Relaxed structures: CaSnO3

In CaSnO3, every Ca atom was replaced by Sr or Pb. Each began in the structure of CaSnO3, and the atoms and the lattice relaxed within its symmetry.

PbSnO3 (Pm-3m), held on the lattice of CaSnO3, relaxed in PBE (VASP):
{"group": "Pm-3m", "cell": {"a": 4.066}, "sites": [["O", "3d", 0, 0, 0.5], ["Pb", "1b", 0.5, 0.5, 0.5], ["Sn", "1a", 0, 0, 0]]}
